Computed properties of V2Ru3Ge2 (R3m)

The starting structure is a calculated one from the Open Quantum Materials Database.

Method
We optimised the atoms and lattice with plane-wave r2SCAN in our DFT code, keeping the symmetry. We then ran the hybrid HSE06 (our DFT code) on the result. For comparison we relaxed it with PBEsol (our DFT code) and the machine-learned potential PET-OMAD-S.

Computing times, on virtual CPUs of a shared AMD EPYC server
Method | k-points | One run
r2SCAN (our DFT code) | 11×11×11 | 1.8 min on 1 CPU
r2SCAN (VASP) | 11×11×11 | not given
PBEsol (our DFT code) | 11×11×11 | 39 s on 2 CPUs
r2SCAN+SOC (our DFT code) | 11×11×11 | 2.8 min on 2 CPUs
HSE06 (our DFT code) | 10×10×10 | 45 s on 16 CPUs
HISS (our DFT code) | 10×10×10 | 44 s on 16 CPUs
PET-OMAD-S | n/a | under 1 s on 1 CPU
One run is the wall time to compute the 7-atom cell from scratch, at fixed geometry with those k-points, plus any analysis of its bands, orbitals and charges, which differs between methods.

The density of states is a broadened average over interpolated bands, and can be 20% or more from the value at the Fermi level itself.

Structure
Trigonal, R3m (No. 160, hexagonal axes), with a = 4.164 Å, c = 20.218 Å
V 3a (0, 0, 0.0004), 3a (0, 0, 0.5111)
Ge 3a (0, 0, 0.7465), 3a (0, 0, 0.2604)
Ru 3a (0, 0, 0.8796), 3a (0, 0, 0.3823), 3a (0, 0, 0.1305)

Properties
Property | Method and value
Band gap (eV) | r2SCAN gives 0.06, HSE06 gives 0.80, PBEsol gives 0.00
Formation energy (eV/atom) | r2SCAN gives −0.410, PBEsol gives −0.352, PET-OMAD-S gives −0.347
Volume per atom (Å³) | r2SCAN gives 14.46, PBEsol gives 14.26, PET-OMAD-S gives 14.23
Bulk modulus (GPa) | PBEsol gives 231, PET-OMAD-S gives 218
Density of states at E_F (states/eV per atom) | PBEsol gives 0.19
Shear modulus (GPa) | PBEsol gives 85, PET-OMAD-S gives 90
Debye temperature from elasticity (K) | PBEsol gives 421, PET-OMAD-S gives 430
Highest phonon at Γ (cm⁻¹) | PBEsol gives 278, PET-OMAD-S gives 286

The hybrid HISS in our DFT code disagrees on the band gap, giving 1.18 eV.

Stability
At 0 K, PBEsol finds no imaginary vibration at the zone centre.